Relaxed structures: Ta2N

One point defect at a time was put into Ta2N: N vacancy (site 1 of 2); Ta vacancy; Ta interstitial. The perfect cell has 27 atoms. Its lattice was held, and the atoms relaxed.

Ta2N (P-31m), relaxed in PBE (VASP):
{"group": "P-31m", "cell": {"a": 5.317, "c": 4.959}, "sites": [["N", "1a", 0, 0, 0], ["N", "2d", "1/3", "2/3", 0.5], ["Ta", "6k", 0, 0.3329, 0.7528]]}

A neutral N vacancy (site 1 of 2) in Ta2N (P-31m), 27-atom cell, relaxed in PBE (VASP):
{"group": "R32", "cell": {"a": 9.209, "c": 14.877}, "sites": [["N", "6c", 0, 0, 0.3342], ["N", "9d", 0, 0.6649, 0], ["N", "9e", 0, 0.334, 0.5], ["Ta", "18f", 0.1095, 0.2224, 0.25], ["Ta", "18f", 0.1096, 0.5559, 0.2485], ["Ta", "18f", 0.11, 0.8877, 0.9162]]}

A neutral Ta vacancy in Ta2N (P-31m), 27-atom cell, relaxed in PBE (VASP):
26
Lattice="5.3169 0 4.959 -2.6584 4.6046 4.959 -2.6584 -4.6046 4.959" pbc="T T T"
Ta -0.868 -1.504 3.73
Ta 1.824 0.04 3.71
Ta -0.877 1.6 3.71
N 0.02 0.035 4.931
N -2.64 -4.572 4.972
Ta 0.879 -1.59 6.165
Ta -1.817 -0.034 6.165
Ta 3.537 0.02 6.184
Ta -1.751 3.073 6.184
Ta -1.764 -3.055 6.26
Ta 0.837 1.449 6.298
N 0.06 -3.097 7.406
N -2.712 -1.497 7.406
N 2.656 -1.515 7.446
N -2.64 1.542 7.446
N 2.661 1.525 7.469
N -0.009 3.067 7.469
Ta 1.766 -3.056 8.687
Ta -3.529 0.002 8.687
Ta 1.749 -0.021 8.724
Ta -0.892 1.504 8.724
Ta 1.774 3.073 8.716
N 0 -0.001 9.906
Ta 0.815 -1.56 11.064
Ta -1.759 -0.074 11.064
Ta 0.909 1.574 11.142

A neutral Ta interstitial in Ta2N (P-31m), 27-atom cell, relaxed in PBE (VASP) (doubtful: the result may have an error that comes from the set-up or the analysis):
28
Lattice="5.3169 0 4.959 -2.6584 4.6046 4.959 -2.6584 -4.6046 4.959" pbc="T T T"
Ta 1.461 0.141 3.545
Ta -0.922 -1.502 3.79
Ta -0.88 1.655 3.84
N -2.53 -4.494 5.003
Ta 2.842 -1.392 5.003
N -0.063 0.075 5.02
Ta -1.689 -2.953 6.179
Ta -1.792 0.062 6.213
Ta 0.93 1.581 6.227
Ta -1.773 3.07 6.187
Ta 0.722 -1.364 6.366
Ta 3.938 0.229 6.521
N 2.682 -1.488 7.417
N 0.023 -3.046 7.49
N -2.619 -1.476 7.482
N -2.658 1.598 7.474
N 2.683 1.586 7.482
N 0.021 3.121 7.547
Ta 2.136 3.35 8.444
Ta -0.852 1.362 8.599
Ta 1.803 0.069 8.737
Ta 1.741 -3.016 8.778
Ta -0.874 -1.528 8.751
Ta -3.433 0.069 8.785
N 0.002 -0.037 9.944
Ta 0.961 -1.535 11.124
Ta -1.794 0.008 11.174
Ta 0.821 1.25 11.42
